Relaxed structures: CaYAgCu

One point defect at a time was put into CaYAgCu: Ca vacancy; Ag-on-Ca antisite; Ca-on-Y antisite. The perfect cell has 32 atoms. Its lattice was held, and the atoms relaxed.

CaYAgCu (F-43m), relaxed in PBEsol:
{"group": "F-43m", "cell": {"a": 7.044}, "sites": [["Ag", "4c", 0.25, 0.25, 0.25], ["Ca", "4a", 0, 0, 0], ["Cu", "4d", 0.25, 0.25, 0.75], ["Y", "4b", 0, 0, 0.5]]}

CaYAgCu (F-43m), relaxed in r2SCAN+SOC:
{"group": "F-43m", "cell": {"a": 7.124}, "sites": [["Ag", "4c", 0.25, 0.25, 0.25], ["Ca", "4a", 0, 0, 0], ["Cu", "4d", 0.25, 0.25, 0.75], ["Y", "4b", 0, 0, 0.5]]}

A neutral Ca vacancy in CaYAgCu (F-43m), 32-atom cell, relaxed in r2SCAN:
{"group": "F-43m", "cell": {"a": 14.251}, "sites": [["Ag", "16e", 0.1234, 0.1234, 0.3766], ["Ag", "16e", 0.1267, 0.1267, 0.8733], ["Ca", "4b", 0, 0, 0.5], ["Ca", "24g", 0.0003, 0.25, 0.25], ["Cu", "16e", 0.1238, 0.1238, 0.6238], ["Cu", "16e", 0.1291, 0.1291, 0.1291], ["Y", "4c", 0.25, 0.25, 0.25], ["Y", "4d", 0.25, 0.25, 0.75], ["Y", "24f", 0, 0, 0.2411]]}

A neutral Ca vacancy in CaYAgCu (F-43m), 32-atom cell, relaxed in PBEsol:
{"group": "F-43m", "cell": {"a": 14.089}, "sites": [["Ag", "16e", 0.1234, 0.1234, 0.3766], ["Ag", "16e", 0.126, 0.126, 0.874], ["Ca", "4b", 0, 0, 0.5], ["Ca", "24g", 0.0002, 0.25, 0.25], ["Cu", "16e", 0.1236, 0.1236, 0.6236], ["Cu", "16e", 0.1286, 0.1286, 0.1286], ["Y", "4c", 0.25, 0.25, 0.25], ["Y", "4d", 0.25, 0.25, 0.75], ["Y", "24f", 0, 0, 0.242]]}

A neutral Ca vacancy in CaYAgCu (F-43m), 32-atom cell, relaxed in r2SCAN+SOC:
{"group": "F-43m", "cell": {"a": 14.249}, "sites": [["Ag", "16e", 0.1234, 0.1234, 0.3766], ["Ag", "16e", 0.1267, 0.1267, 0.8733], ["Ca", "4b", 0, 0, 0.5], ["Ca", "24g", 0.0003, 0.25, 0.25], ["Cu", "16e", 0.1238, 0.1238, 0.6238], ["Cu", "16e", 0.129, 0.129, 0.129], ["Y", "4c", 0.25, 0.25, 0.25], ["Y", "4d", 0.25, 0.25, 0.75], ["Y", "24f", 0, 0, 0.2411]]}

A neutral Ag-on-Ca antisite in CaYAgCu (F-43m), 32-atom cell, relaxed in r2SCAN:
{"group": "F-43m", "cell": {"a": 14.251}, "sites": [["Ag", "4a", 0, 0, 0], ["Ag", "16e", 0.1227, 0.1227, 0.8773], ["Ag", "16e", 0.1237, 0.1237, 0.3763], ["Ca", "4b", 0, 0, 0.5], ["Ca", "24g", 0, 0.25, 0.75], ["Cu", "16e", 0.1221, 0.1221, 0.1221], ["Cu", "16e", 0.1241, 0.1241, 0.6241], ["Y", "4c", 0.25, 0.25, 0.25], ["Y", "4d", 0.25, 0.25, 0.75], ["Y", "24f", 0, 0, 0.2439]]}

A neutral Ag-on-Ca antisite in CaYAgCu (F-43m), 32-atom cell, relaxed in PBEsol:
{"group": "F-43m", "cell": {"a": 14.089}, "sites": [["Ag", "4a", 0, 0, 0], ["Ag", "16e", 0.1223, 0.1223, 0.8777], ["Ag", "16e", 0.1238, 0.1238, 0.3762], ["Ca", "4b", 0, 0, 0.5], ["Ca", "24g", 0, 0.25, 0.75], ["Cu", "16e", 0.1213, 0.1213, 0.1213], ["Cu", "16e", 0.1241, 0.1241, 0.6241], ["Y", "4c", 0.25, 0.25, 0.25], ["Y", "4d", 0.25, 0.25, 0.75], ["Y", "24f", 0, 0, 0.2443]]}

A neutral Ag-on-Ca antisite in CaYAgCu (F-43m), 32-atom cell, relaxed in r2SCAN+SOC:
{"group": "F-43m", "cell": {"a": 14.249}, "sites": [["Ag", "4a", 0, 0, 0], ["Ag", "16e", 0.1226, 0.1226, 0.8774], ["Ag", "16e", 0.1237, 0.1237, 0.3763], ["Ca", "4b", 0, 0, 0.5], ["Ca", "24g", 0, 0.25, 0.75], ["Cu", "16e", 0.122, 0.122, 0.122], ["Cu", "16e", 0.1241, 0.1241, 0.6241], ["Y", "4c", 0.25, 0.25, 0.25], ["Y", "4d", 0.25, 0.25, 0.75], ["Y", "24f", 0, 0, 0.2439]]}

A neutral Ca-on-Y antisite in CaYAgCu (F-43m), 32-atom cell, relaxed in r2SCAN:
{"group": "F-43m", "cell": {"a": 14.251}, "sites": [["Ag", "16e", 0.1221, 0.1221, 0.8779], ["Ag", "16e", 0.125, 0.125, 0.375], ["Ca", "4a", 0, 0, 0], ["Ca", "4b", 0, 0, 0.5], ["Ca", "4d", 0.25, 0.25, 0.75], ["Ca", "24g", 0.0008, 0.25, 0.75], ["Cu", "16e", 0.12, 0.12, 0.62], ["Cu", "16e", 0.1251, 0.1251, 0.1251], ["Y", "4c", 0.25, 0.25, 0.25], ["Y", "24f", 0, 0, 0.2505]]}

A neutral Ca-on-Y antisite in CaYAgCu (F-43m), 32-atom cell, relaxed in PBEsol:
{"group": "F-43m", "cell": {"a": 14.089}, "sites": [["Ag", "16e", 0.122, 0.122, 0.878], ["Ag", "16e", 0.125, 0.125, 0.375], ["Ca", "4a", 0, 0, 0], ["Ca", "4b", 0, 0, 0.5], ["Ca", "4d", 0.25, 0.25, 0.75], ["Ca", "24g", 0.0009, 0.25, 0.75], ["Cu", "16e", 0.1199, 0.1199, 0.6199], ["Cu", "16e", 0.1251, 0.1251, 0.1251], ["Y", "4c", 0.25, 0.25, 0.25], ["Y", "24f", 0, 0, 0.2505]]}

A neutral Ca-on-Y antisite in CaYAgCu (F-43m), 32-atom cell, relaxed in r2SCAN+SOC:
{"group": "F-43m", "cell": {"a": 14.249}, "sites": [["Ag", "16e", 0.1221, 0.1221, 0.8779], ["Ag", "16e", 0.125, 0.125, 0.375], ["Ca", "4a", 0, 0, 0], ["Ca", "4b", 0, 0, 0.5], ["Ca", "4d", 0.25, 0.25, 0.75], ["Ca", "24g", 0.0008, 0.25, 0.75], ["Cu", "16e", 0.12, 0.12, 0.62], ["Cu", "16e", 0.1251, 0.1251, 0.1251], ["Y", "4c", 0.25, 0.25, 0.25], ["Y", "24f", 0, 0, 0.2505]]}
